Magnetic moments of Cs3MnO3 (P21/c)

The starting structure is that of Cs3FeO3 (P21/c), with Fe replaced by Mn.

Method
VASP relaxed the atoms and the lattice in PBE+U, with PBE PAW potentials (O, Mn_pv, Cs_sv), a 520 eV cutoff, Gaussian smearing of 0.05 eV, U = 3.9 eV on Mn d and 3×2×3 k-points along the computed cell's own vectors. r2SCAN was run once at that geometry, with no U, from the same starting spins. The spins are collinear and spin–orbit coupling is left out, so no moment has an orbital part. An atom's moment is the part within a sphere round it, so the atoms' moments needn't add up to the cell's. In a test, such moments on V to Ni lay typically 0.2 to 0.4 μB from measured ordered moments. In a test, a search of spin orders like the one below ended with antiparallel spins for three in four known antiferromagnets, and with parallel ones for seven in eight ferromagnets.

Computing times, on virtual CPUs of a shared Intel Xeon server
Method | k-points | Work | Runs | Total CPU time
PBE+U (VASP) | 3×2×3 | 1 cell of 28 atoms, relaxed | 8 | 5.7 h
r2SCAN (VASP) | 3×2×3 | 1 cell of 28 atoms, fixed geometry | 1 | 88 min
A total includes any relaxation, mostly from another method's geometry, and further runs for band edges, spin states, other properties or references, whose cells and meshes can differ.

The PBE+U formation energy is against the pure elements, each relaxed by the same method but with no U on Mn. It includes the fitted corrections of Wang et al. (2021) that the Materials Project uses: −0.687 eV for each O and −1.668 eV for each Mn. In a test on known compounds, such values lay typically 0.05 eV per atom from measured enthalpies, and over 0.18 in one case of ten. It doesn't show whether the crystal is stable against other compounds.

Structure
The crystal is monoclinic (P21/c). Its 28-atom cell in POSCAR format:
Cs3MnO3
1.0
7.3763 0 0.172
0 12.568 0
-1.817 0 7.473
O Mn Cs
12 4 12
Direct
0.5899 0.4295 0.9149
0.4101 0.9295 0.5851
0.4101 0.5705 0.0851
0.5899 0.0705 0.4149
0.8088 0.8784 0.7495
0.1912 0.3784 0.7505
0.1912 0.1216 0.2505
0.8088 0.6216 0.2495
0.2234 0.6087 0.7086
0.7766 0.1087 0.7914
0.7766 0.3913 0.2914
0.2234 0.8913 0.2086
0.6611 0.9949 0.6457
0.3389 0.4949 0.8543
0.3389 0.0051 0.3543
0.6611 0.5051 0.1457
0.044 0.7883 0.5051
0.956 0.2883 0.9949
0.956 0.2117 0.4949
0.044 0.7117 0.0051
0.8346 0.5082 0.6358
0.1654 0.0082 0.8642
0.1654 0.4918 0.3642
0.8346 0.9918 0.1358
0.5143 0.7624 0.8878
0.4857 0.2624 0.6122
0.4857 0.2376 0.1122
0.5143 0.7376 0.3878

Spin moments in μB, in the same order of atoms:
PBE+U: 0.00 0.00 0.00 0.00 −0.01 −0.01 0.01 0.01 −0.01 −0.01 0.01 0.01 3.76 3.76 −3.76 −3.76 0.00 0.00 0.00 0.00 0.00 0.00 0.00 0.00 0.00 0.00 0.00 0.00
r2SCAN: 0.00 0.00 0.00 0.00 0.04 0.04 −0.04 −0.04 0.03 0.03 −0.03 −0.03 3.55 3.55 −3.55 −3.55 0.00 0.00 0.00 0.00 0.00 0.00 0.00 0.00 0.00 0.00 0.00 0.00

Results
Property | Method and value
Net spin moment of the 28-atom cell | PBE+U gives 0.00 μB, r2SCAN gives 0.00 μB
Formation energy | PBE+U gives −1.645 eV/atom
Volume | PBE+U gives 24.88 Å³ per atom

In PBE+U the state given has antiparallel spins that cancel, and a gap at the computed k-points. Its spins started with sizes of 5 μB on Mn. The crystal was first relaxed from a start with parallel spins, and two other patterns of signs were then tried at that geometry. The lower lay 20 meV per atom of Mn below the first state, so it was relaxed in its turn and is the one given. The first had parallel spins, with a net moment of 16.00 μB for this cell. An order that wasn't tried may lie lower. The relaxation kept the symmetry of the atoms and their starting spins. Any distortions of under 0.02 Å were then averaged out.